Trigonal HgAgBr2 from first principles

This crystal was modelled from AuCuI2 (R3m; itself made from CuI by substitution) by replacing Cu by Ag, then replacing I by Br, then replacing Au by Hg.

Structure relaxed by PBEsol in the program GPAW. Relaxed separately: the machine-learned potential PET-MAD-S 1.6.

Computing times, on virtual CPUs of a shared server
Method | k-points | One run
PBEsol (GPAW) | 10×10×10 | 3.4 min on 6 CPUs
r2SCAN (VASP) | 10×10×10 | not given
PET-MAD-S 1.6 | n/a | under 1 s on 1 CPU
One run is the wall time to compute the 4-atom cell from scratch, at fixed geometry with those k-points, plus any analysis of its bands, orbitals and charges, which differs between methods.

A machine-learned potential finds that this structure, once disturbed, distorts and gains at least 114 meV per atom. The density of states is a broadened average over interpolated bands, and can be 20% or more from the value at the Fermi level itself. The formation energy's elemental references include the Br2 molecule. The Fermi velocity is from interpolated bands, which at times puts it 10 to 20% too low.

The crystal is trigonal, R3m (No. 160, hexagonal axes), with a = 4.428 Å, c = 23.183 Å. Its sites are Ag 3a (0, 0, 0.1251); Br 3a (0, 0, 0.0114), 3a (0, 0, 0.4940); Hg 3a (0, 0, 0.6195).

Formation energy (eV/atom): PBEsol gives −0.243, PET-MAD-S 1.6 gives −0.329
Volume per atom (Å³): PBEsol gives 32.80, PET-MAD-S 1.6 gives 33.14
Density of states at E_F (states/eV per atom): PBEsol gives 0.63
Mean Fermi velocity (10⁵ m/s): PBEsol gives 2.5

It has no band gap in PBEsol, and the states at the Fermi level are mainly Hg s and Br p.

At 0 K, PET-MAD-S 1.6 finds a vibration that is very soft or unstable.